Relaxed structures: MnSi2

Films of MnSi2 with (001) faces were cut to different thicknesses. Each has the bulk's composition, and bare surfaces. The in-plane lattice was held at the bulk's, and all atoms relaxed.

The (001) surface of MnSi2 (I4/mmm), 3.7 Å film, spin-polarized, relaxed in PBEsol (VASP):
3
Lattice="3.0722 0 0 0 3.0722 0 0 0 15.3822" pbc="T T F"
Si 0 0 6.461
Mn 1.536 1.536 7.691
Si 0 0 8.921

The (001) surface of MnSi2 (I4/mmm), 3.7 Å film, spin-polarized, relaxed in r2SCAN (our DFT code):
3
Lattice="3.0808 0 0 0 3.0808 0 0 0 15.3822" pbc="T T F"
Si 0 0 6.45
Mn 1.54 1.54 7.691
Si 0 0 8.932

The (001) surface of MnSi2 (I4/mmm), 7.3 Å film, spin-polarized, relaxed in PBEsol (VASP):
6
Lattice="3.0722 0 0 0 3.0722 0 0 0 19.0381" pbc="T T F"
Si 0 0 6.394
Mn 1.536 1.536 7.767
Si 0 0 8.869
Si 1.536 1.536 10.169
Mn 0 0 11.271
Si 1.536 1.536 12.644

The (001) surface of MnSi2 (I4/mmm), 7.3 Å film, spin-polarized, relaxed in r2SCAN (our DFT code) (doubtful):
6
Lattice="3.0808 0 0 0 3.0808 0 0 0 19.0381" pbc="T T F"
Si 0 0 6.405
Mn 1.54 1.54 7.668
Si 0 0 8.847
Si 1.54 1.54 10.191
Mn 0 0 11.37
Si 1.54 1.54 12.633

The (001) surface of MnSi2 (I4/mmm), 11.0 Å film, spin-polarized, relaxed in PBEsol (VASP):
9
Lattice="3.0722 0 0 0 3.0722 0 0 0 22.694" pbc="T T F"
Si 0 0 6.384
Mn 1.536 1.536 7.754
Si 0 0 8.858
Si 1.536 1.536 10.15
Mn 0 0 11.347
Si 1.536 1.536 12.544
Si 0 0 13.836
Mn 1.536 1.536 14.94
Si 0 0 16.31

The (001) surface of MnSi2 (I4/mmm), 11.0 Å film, spin-polarized, relaxed in r2SCAN (our DFT code) (doubtful):
9
Lattice="3.0808 0 0 0 3.0808 0 0 0 22.694" pbc="T T F"
Si 0 0 6.381
Mn 1.54 1.54 7.684
Si 0 0 8.845
Si 1.54 1.54 10.157
Mn 0 0 11.347
Si 1.54 1.54 12.537
Si 0 0 13.849
Mn 1.54 1.54 15.01
Si 0 0 16.313

The (001) surface of MnSi2 (I4/mmm), 14.6 Å film, spin-polarized, relaxed in PBEsol (VASP):
12
Lattice="3.0722 0 0 0 3.0722 0 0 0 26.3499" pbc="T T F"
Si 0 0 6.37
Mn 1.536 1.536 7.757
Si 0 0 8.847
Si 1.536 1.536 10.141
Mn 0 0 11.354
Si 1.536 1.536 12.533
Si 0 0 13.816
Mn 1.536 1.536 14.996
Si 0 0 16.208
Si 1.536 1.536 17.503
Mn 0 0 18.593
Si 1.536 1.536 19.979

The (001) surface of MnSi2 (I4/mmm), 14.6 Å film, spin-polarized, relaxed in r2SCAN (our DFT code) (doubtful):
12
Lattice="3.0808 0 0 0 3.0808 0 0 0 26.3499" pbc="T T F"
Si 0 0 6.371
Mn 1.54 1.54 7.692
Si 0 0 8.841
Si 1.54 1.54 10.157
Mn 0 0 11.364
Si 1.54 1.54 12.537
Si 0 0 13.812
Mn 1.54 1.54 14.986
Si 0 0 16.193
Si 1.54 1.54 17.509
Mn 0 0 18.658
Si 1.54 1.54 19.979
